Relaxed structures: Zr2TiPd2Ni2As4

In Zr2TiPd2Ni2As4, a fraction x of the Zr atoms was replaced by Hf. Every composition used one cell of 11 atoms with 2 of these sites, and the atoms and the lattice relaxed.

Zr2TiPd2Ni2As4 (Pm), relaxed in SG4 (VASP):
{"group": "Pm", "cell": {"a": 6.376, "b": 3.807, "c": 7.336, "beta": 90.83}, "sites": [["As", "1a", 0.2224, 0, 0.339], ["As", "1a", 0.7001, 0, 0.5904], ["As", "1b", 0.224, 0.5, 0.7849], ["As", "1b", 0.7047, 0.5, 0.0484], ["Ni", "1a", 0.088, 0, 0.6382], ["Ni", "1b", 0.8401, 0.5, 0.7483], ["Pd", "1a", 0.6073, 0, 0.2615], ["Pd", "1b", 0.3123, 0.5, 0.1305], ["Ti", "1a", 0.4897, 0, 0.8729], ["Zr", "1a", 0.0002, 0, 0.0007], ["Zr", "1b", 0.928, 0.5, 0.3855]]}

HfZrTiPd2Ni2As4 (Pm), relaxed in PBEsol (VASP):
{"group": "Pm", "cell": {"a": 6.371, "b": 3.802, "c": 7.328, "beta": 90.8}, "sites": [["As", "1a", 0.2202, 0, 0.3382], ["As", "1a", 0.6998, 0, 0.5908], ["As", "1b", 0.2257, 0.5, 0.7837], ["As", "1b", 0.7076, 0.5, 0.0488], ["Hf", "1a", 0.0016, 0, 0.9994], ["Ni", "1a", 0.0871, 0, 0.6398], ["Ni", "1b", 0.8424, 0.5, 0.7502], ["Pd", "1a", 0.6064, 0, 0.2613], ["Pd", "1b", 0.3086, 0.5, 0.1283], ["Ti", "1a", 0.4904, 0, 0.8738], ["Zr", "1b", 0.927, 0.5, 0.3858]]}

HfZrTiPd2Ni2As4 (Pm), relaxed in SG4 (VASP):
{"group": "Pm", "cell": {"a": 6.364, "b": 3.798, "c": 7.328, "beta": 90.82}, "sites": [["As", "1a", 0.2214, 0, 0.339], ["As", "1a", 0.6991, 0, 0.5899], ["As", "1b", 0.2255, 0.5, 0.7839], ["As", "1b", 0.7072, 0.5, 0.0488], ["Hf", "1a", 0.0018, 0, 0.0001], ["Ni", "1a", 0.087, 0, 0.6396], ["Ni", "1b", 0.8414, 0.5, 0.7502], ["Pd", "1a", 0.6064, 0, 0.2608], ["Pd", "1b", 0.3093, 0.5, 0.1289], ["Ti", "1a", 0.4906, 0, 0.8734], ["Zr", "1b", 0.9273, 0.5, 0.3855]]}

Hf2TiPd2Ni2As4 (Pm), relaxed in PBEsol (VASP):
{"group": "Pm", "cell": {"a": 6.362, "b": 3.788, "c": 7.322, "beta": 90.68}, "sites": [["As", "1a", 0.2185, 0, 0.3389], ["As", "1a", 0.6994, 0, 0.5903], ["As", "1b", 0.2259, 0.5, 0.7843], ["As", "1b", 0.7078, 0.5, 0.0483], ["Hf", "1a", 0.0018, 0, 0], ["Hf", "1b", 0.926, 0.5, 0.3858], ["Ni", "1a", 0.0859, 0, 0.638], ["Ni", "1b", 0.8434, 0.5, 0.7486], ["Pd", "1a", 0.6088, 0, 0.2625], ["Pd", "1b", 0.3084, 0.5, 0.1293], ["Ti", "1a", 0.491, 0, 0.8741]]}

Hf2TiPd2Ni2As4 (Pm), relaxed in SG4 (VASP):
{"group": "Pm", "cell": {"a": 6.354, "b": 3.786, "c": 7.323, "beta": 90.71}, "sites": [["As", "1a", 0.2196, 0, 0.3395], ["As", "1a", 0.6987, 0, 0.5895], ["As", "1b", 0.2257, 0.5, 0.7845], ["As", "1b", 0.7074, 0.5, 0.0484], ["Hf", "1a", 0.002, 0, 0.0005], ["Hf", "1b", 0.9263, 0.5, 0.3856], ["Ni", "1a", 0.0859, 0, 0.638], ["Ni", "1b", 0.8423, 0.5, 0.7487], ["Pd", "1a", 0.6087, 0, 0.2619], ["Pd", "1b", 0.309, 0.5, 0.1297], ["Ti", "1a", 0.4913, 0, 0.8738]]}
